Hexagonal Ti2SiGe from first principles

This crystal was built from Ti2CGe (P63/mmc) by replacing C by Si.

Method
We optimised the atoms and lattice with plane-wave PBEsol, keeping the symmetry. For comparison we relaxed it with the machine-learned potential PET-OMat-S.

Computing times, on virtual CPUs of a shared Intel Xeon (Granite Rapids) server
Method | k-points | One run
PBEsol | 15×15×3 | 47 s on 1 CPU
r2SCAN | 15×15×3 | 31 s on 1 CPU
PET-OMat-S | n/a | under 1 s on 1 CPU
One run is the wall time to compute the 8-atom cell from scratch, at fixed geometry with those k-points, plus any analysis of its bands, orbitals and charges, which differs between methods.

PBEsol: This metal's shear constants change too much with the k-mesh or smearing to give. The resistivity is only the part that phonons cause in a perfect, ordered crystal, by the Boltzmann equation with harmonic phonons and no thermal expansion. In tests, half of 39 compounds measured 1.2 to 2 times PBEsol's, in part from their defects. A third measured more, carbides often several times as much, and a few somewhat less. The mean over directions is the inverse of the mean conductivity, and is near a polycrystal's value.

Structure
The crystal is hexagonal (P63/mmc). Its primitive cell in JSON:
{"lattice_angstrom": [[3.4372, 0.0, 0.0], [-1.7186, 2.9767, 0.0], [0.0, 0.0, 12.8729]], "species": ["Si", "Si", "Ti", "Ti", "Ti", "Ti", "Ge", "Ge"], "fractional": [[0.0, 0.0, 0.5], [0.0, 0.0, 0.0], [0.6667, 0.3333, 0.617], [0.3333, 0.6667, 0.383], [0.3333, 0.6667, 0.117], [0.6667, 0.3333, 0.883], [0.6667, 0.3333, 0.25], [0.3333, 0.6667, 0.75]]}

Properties
Property | PBEsol | PET-OMat-S
Formation energy (eV/atom) | −0.511 | −0.451
Volume per atom (Å³) | 16.46 | 17.19
Resistivity from phonons at 300 K (mean over directions), in μΩ cm | 29.2 | n/a
Bulk modulus (GPa) | 120 | 104

It has no band gap in PBEsol, and the states at the Fermi level are mainly Ti d.

Stability
At 0 K, PBEsol finds no imaginary vibration in a supercell of 144 atoms.